Triclinic InGa3Al2As2Sb4 from first principles

This crystal was derived from Ga2AlAsSb2 (Cm; itself made from GaSb by substitution) by replacing 25% of the Ga by In in an ordered pattern.

VASP relaxed the cell in r2SCAN, with PBE PAW potentials (Al, Ga_d, As, In_d, Sb), a 450 eV cutoff, Gaussian smearing of 0.02 eV. That geometry also served for the hybrid HSE06 (VASP). A copy was also relaxed with PBEsol (VASP).

Computing times, on virtual CPUs of a shared AMD EPYC server
Method | k-points | One run
r2SCAN (VASP) | 4×4×4 | not given
PBEsol (VASP) | 4×4×4 | not given
MS2 (GPAW) | 4×4×4 | 26 min on 8 CPUs
HSE06 (VASP) | 2×3×2 | not given
One run is the wall time to compute the 12-atom cell from scratch, at fixed geometry with those k-points, plus any analysis of its bands, orbitals and charges, which differs between methods.

Spin-orbit coupling is left out of the properties listed below, though the crystal holds Sb. Optical values are for the mean permittivity over polarisations, from direct transitions, broadened by 0.1 eV or more, and lack excitons, local fields and phonons. They have a k-mesh of their own (6×6×6), which can leave them a few per cent off. For HSE06 they come from the transitions of r2SCAN, all moved by the difference between the direct gaps, which can jump by a few tenths of an eV where that gap changes its k-point or its bands. The onset of absorption is not the band gap. In tests on known crystals, it was typically 23% too low in PBEsol and 8% too low in r2SCAN, but 9% too high with the hybrid HSE06. In tests on transparent crystals, the index at 589 nm was typically 11% too high in PBEsol and 6% too high in r2SCAN, and 3 or 4% off with the hybrid HSE06.

The crystal is triclinic (P1). Its primitive cell in fractional coordinates:
a, b, c = 7.424, 7.425, 7.414 Å; α, β, γ = 59.99°, 80.51°, 70.71°
Al 0.9941 0.339 0.3126
Al 0.4947 0.8342 0.3185
In 0.0111 0.0106 0.0007
Ga 0.5104 0.5111 0.9996
Ga 0.9946 0.6522 0.6873
Ga 0.4954 0.154 0.6798
As 0.8676 0.3909 0.9997
As 0.3917 0.8694 0.999
Sb 0.8713 0.0427 0.6539
Sb 0.373 0.5385 0.6718
Sb 0.3743 0.2111 0.3287
Sb 0.8718 0.6963 0.3486

Property | r2SCAN | HSE06 | PBEsol
Band gap (eV) | 0.67 | 0.99 | 0.26
Formation energy (eV/atom) | −0.305 | n/a | −0.164
Volume per atom (Å³) | 27.84 | n/a | 27.61
Onset of strong absorption (10 per μm), in eV | 1.82 | 2.09 | 1.47
Reflectance at 589 nm (%) | 41.2 | 38.5 | 43.9
Refractive index at 589 nm | 4.37 | 4.21 | 4.24

In r2SCAN the gap is direct in this ordered cell; the conduction edge is mainly Ga s and Sb s.